Crystal record: Ag3BiSe4 (Pmn21)

Ag3BiSe4 was derived from Ag3BiSe4 (I-42m) by rearranging the Ag and Bi atoms into a pattern of space group Pc, then relaxing it anew from a structure of space group Pmn21.

How was it computed?
We optimised the atoms and lattice with plane-wave r2SCAN in VASP, keeping the symmetry. For comparison we relaxed it with PBEsol (VASP) and the machine-learned potential PET-OMat-S.

Computing times, on virtual CPUs of a shared AMD EPYC server
Method | k-points | One run
r2SCAN (VASP) | 4×5×5 | not given
r2SCAN (GPAW) | 4×5×5 | 31 min on 8 CPUs
PBEsol (VASP) | 4×5×5 | not given
HSE06 (VASP) | 4×6×6 | not given
PET-OMat-S | n/a | under 1 s on 1 CPU
One run is the wall time to compute the 16-atom cell from scratch, at fixed geometry with those k-points, plus any analysis of its bands, orbitals and charges, which differs between methods. HSE06 (VASP) takes its exact exchange from every second k-point along each axis.

The density of states is a broadened average over interpolated bands, and can be 20% or more from the value at the Fermi level itself.

Where are the atoms?
The crystal is orthorhombic (Pmn21). Its primitive cell in extended XYZ format, in Å:
16
Lattice="8.5214 0 0 0 7.4857 0 0 0 7.0919" pbc="T T T"
Se 0 6.254 2.615
Se 4.261 1.231 6.161
Se 0 1.324 6.334
Se 4.261 6.162 2.788
Se 2.102 4.896 6.306
Se 2.158 2.59 2.76
Se 6.419 4.896 6.306
Se 6.363 2.59 2.76
Ag 0 6.283 7.028
Ag 4.261 1.203 3.482
Ag 2.063 5.07 3.693
Ag 2.198 2.415 0.147
Ag 6.458 5.07 3.693
Ag 6.324 2.415 0.147
Bi 0 1.249 3.635
Bi 4.261 6.236 0.089

What does the calculation predict?
Property | Method and value
Formation energy (eV/atom) | r2SCAN gives −0.098, PBEsol gives −0.023, PET-OMat-S gives −0.086
Volume per atom (Å³) | r2SCAN gives 28.27, PBEsol gives 27.32, PET-OMat-S gives 29.16
Bulk modulus (GPa) | PET-OMat-S gives 43
Density of states within 0.4 eV of E_F (states/eV per atom) | r2SCAN gives 0.53, PBEsol gives 0.62

It has no band gap in r2SCAN, and the states at the Fermi level are mainly Se p and Ag d.

What is known of its stability?
At 0 K, PET-OMat-S finds no imaginary vibration at the zone centre. In r2SCAN another structure, of space group I-42m, lies 11 meV/atom lower.